Relaxed structures: Co4AgAl5

In Co4AgAl5, one Ag atom in 4 was replaced by Cu, In or Au. All runs used one cell of 40 atoms, in which the atoms and the lattice relaxed.

Co4AgAl5 (P4/mmm), relaxed in PBEsol:
{"group": "P4/mmm", "cell": {"a": 2.815, "c": 15.377}, "sites": [["Ag", "1a", 0, 0, 0], ["Al", "1d", 0.5, 0.5, 0.5], ["Al", "2h", 0.5, 0.5, 0.1301], ["Al", "2h", 0.5, 0.5, 0.315], ["Co", "2g", 0, 0, 0.2209], ["Co", "2g", 0, 0, 0.4077]]}

Cu substituting for Ag in Co4AgAl5 (P4/mmm), 1 in 4, spin-polarized, relaxed in PBEsol:
{"group": "I4/mmm", "cell": {"a": 5.646, "c": 30.198}, "sites": [["Ag", "2b", 0, 0, 0.5], ["Ag", "4c", 0, 0.5, 0], ["Al", "8f", 0.25, 0.25, 0.25], ["Al", "16m", 0.2469, 0.2469, 0.0627], ["Al", "16m", 0.2495, 0.2495, 0.3439], ["Co", "4e", 0, 0, 0.109], ["Co", "4e", 0, 0, 0.2031], ["Co", "4e", 0, 0, 0.2968], ["Co", "4e", 0, 0, 0.3919], ["Co", "8g", 0, 0.5, 0.1085], ["Co", "8g", 0, 0.5, 0.2032], ["Cu", "2a", 0, 0, 0]]}

Cu substituting for Ag in Co4AgAl5 (P4/mmm), 1 in 4, spin-polarized, relaxed in r2SCAN (doubtful):
{"group": "I4/mmm", "cell": {"a": 5.701, "c": 29.921}, "sites": [["Ag", "2b", 0, 0, 0.5], ["Ag", "4c", 0, 0.5, 0], ["Al", "8f", 0.25, 0.25, 0.25], ["Al", "16m", 0.2461, 0.2461, 0.063], ["Al", "16m", 0.2492, 0.2492, 0.3441], ["Co", "4e", 0, 0, 0.1091], ["Co", "4e", 0, 0, 0.203], ["Co", "4e", 0, 0, 0.2967], ["Co", "4e", 0, 0, 0.3924], ["Co", "8g", 0, 0.5, 0.1085], ["Co", "8g", 0, 0.5, 0.2031], ["Cu", "2a", 0, 0, 0]]}

In substituting for Ag in Co4AgAl5 (P4/mmm), 1 in 4, relaxed in PBEsol:
{"group": "I4/mmm", "cell": {"a": 5.613, "c": 31.496}, "sites": [["Ag", "2b", 0, 0, 0.5], ["Ag", "4c", 0, 0.5, 0], ["Al", "8f", 0.25, 0.25, 0.25], ["Al", "16m", 0.2466, 0.2466, 0.4314], ["Al", "16m", 0.2493, 0.2493, 0.1593], ["Co", "4e", 0, 0, 0.1124], ["Co", "4e", 0, 0, 0.2049], ["Co", "4e", 0, 0, 0.2953], ["Co", "4e", 0, 0, 0.3862], ["Co", "8g", 0, 0.5, 0.1129], ["Co", "8g", 0, 0.5, 0.2048], ["In", "2a", 0, 0, 0]]}

In substituting for Ag in Co4AgAl5 (P4/mmm), 1 in 4, relaxed in r2SCAN:
{"group": "I4/mmm", "cell": {"a": 5.607, "c": 31.736}, "sites": [["Ag", "2b", 0, 0, 0.5], ["Ag", "4c", 0, 0.5, 0], ["Al", "8f", 0.25, 0.25, 0.25], ["Al", "16m", 0.2473, 0.2473, 0.4305], ["Al", "16m", 0.2495, 0.2495, 0.16], ["Co", "4e", 0, 0, 0.1136], ["Co", "4e", 0, 0, 0.2052], ["Co", "4e", 0, 0, 0.2949], ["Co", "4e", 0, 0, 0.3855], ["Co", "8g", 0, 0.5, 0.1138], ["Co", "8g", 0, 0.5, 0.2051], ["In", "2a", 0, 0, 0]]}

Au substituting for Ag in Co4AgAl5 (P4/mmm), 1 in 4, spin-polarized, relaxed in PBEsol:
{"group": "I4/mmm", "cell": {"a": 5.633, "c": 30.715}, "sites": [["Ag", "2b", 0, 0, 0.5], ["Ag", "4c", 0, 0.5, 0], ["Al", "8f", 0.25, 0.25, 0.25], ["Al", "16m", 0.2492, 0.2492, 0.0648], ["Al", "16m", 0.2498, 0.2498, 0.3426], ["Au", "2a", 0, 0, 0], ["Co", "4e", 0, 0, 0.1109], ["Co", "4e", 0, 0, 0.2039], ["Co", "4e", 0, 0, 0.2962], ["Co", "4e", 0, 0, 0.3898], ["Co", "8g", 0, 0.5, 0.1101], ["Co", "8g", 0, 0.5, 0.2038]]}
